Tetragonal Ti3RuCd2 from first principles

This crystal was modelled from Ti3RuZn2 (P4/mmm) by replacing Zn by Cd.

Method
We optimised the atoms and lattice with plane-wave r2SCAN in our DFT code, keeping the symmetry. We then ran PBEsol+SOC (VASP) on the result. For comparison we relaxed it with PBEsol (our DFT code) and the machine-learned potential PET-OMat-S.

Computing times, on virtual CPUs of a shared AMD EPYC server
Method | k-points | One run
r2SCAN (our DFT code) | 12×12×4 | 1.8 min on 1 CPU
r2SCAN (VASP) | 12×12×4 | not given
PBEsol (our DFT code) | 12×12×4 | 57 s on 1 CPU
PBEsol+SOC (VASP) | 12×12×4 | not given
r2SCAN+D3(BJ) (our DFT code) | 12×12×4 | 58 s on 1 CPU
PET-OMat-S | n/a | under 1 s on 1 CPU
One run is the wall time to compute the 6-atom cell from scratch, at fixed geometry with those k-points, plus any analysis of its bands, orbitals and charges, which differs between methods.

r2SCAN tends to overstate a metal's moments. The density of states is a broadened average over interpolated bands, and can be 20% or more from the value at the Fermi level itself. The spins were started parallel, and another order may lie lower.

Properties
Property | r2SCAN | PBEsol | PBEsol+SOC | PET-OMat-S
Formation energy (eV/atom) | −0.248 | −0.218 | n/a | −0.207
Spin moment per atom (μB) | 0.02 | 0.09 | 0.11 | n/a
Volume per atom (Å³) | 17.29 | 16.77 | n/a | 17.59
Bulk modulus (GPa) | n/a | 127 | n/a | 112
Density of states at E_F (states/eV per atom) | 0.66 | 0.93 | 0.92 | n/a
Shear modulus (GPa) | n/a | 49 | n/a | 44
Debye temperature from elasticity (K) | n/a | 326 | n/a | 313

It has no band gap in r2SCAN, and the states at the Fermi level are mainly Ti d. Local-orbital PBEsol in the program CP2K has no result, as it failed a test of convergence. r2SCAN-L in the program VASP has no result, as it failed a test of convergence.

Stability
At 0 K, r2SCAN finds no imaginary vibration at the zone centre.

Structure
The crystal is tetragonal (P4/mmm). Its primitive cell in POSCAR format:
Ti3RuCd2
1.0
3.0717 0 0
0 3.0717 0
0 0 10.9926
Ti Cd Ru
3 2 1
Direct
0 0 0
0 0 0.3636
0 0 0.6364
0.5 0.5 0.1801
0.5 0.5 0.8199
0.5 0.5 0.5